Relaxed structures: CoNiSi2

Films of CoNiSi2 were cut with (001) or (100) faces. Each has the bulk's composition, and bare surfaces. The in-plane lattice was held at the bulk's, and all atoms relaxed.

The (001) surface of CoNiSi2 (P21), 8.8 Å film, relaxed in PBEsol:
16
Lattice="4.4126 0 0 0 4.4195 0 0 0 20.5495" pbc="T T F"
Si 3.934 0.701 6.595
Ni 1.712 1.551 6.671
Si 1.743 3.759 7.163
Co 3.924 2.876 7.445
Si 2.648 1.508 8.741
Co 0.471 0.625 8.792
Si 0.429 2.876 9.541
Ni 2.654 3.783 9.628
Ni 1.814 1.574 10.922
Si 4.039 0.666 11.009
Co 3.997 2.835 11.758
Si 1.82 3.717 11.809
Co 0.544 0.666 13.104
Si 2.725 1.549 13.386
Ni 2.755 3.761 13.879
Si 0.534 2.91 13.954
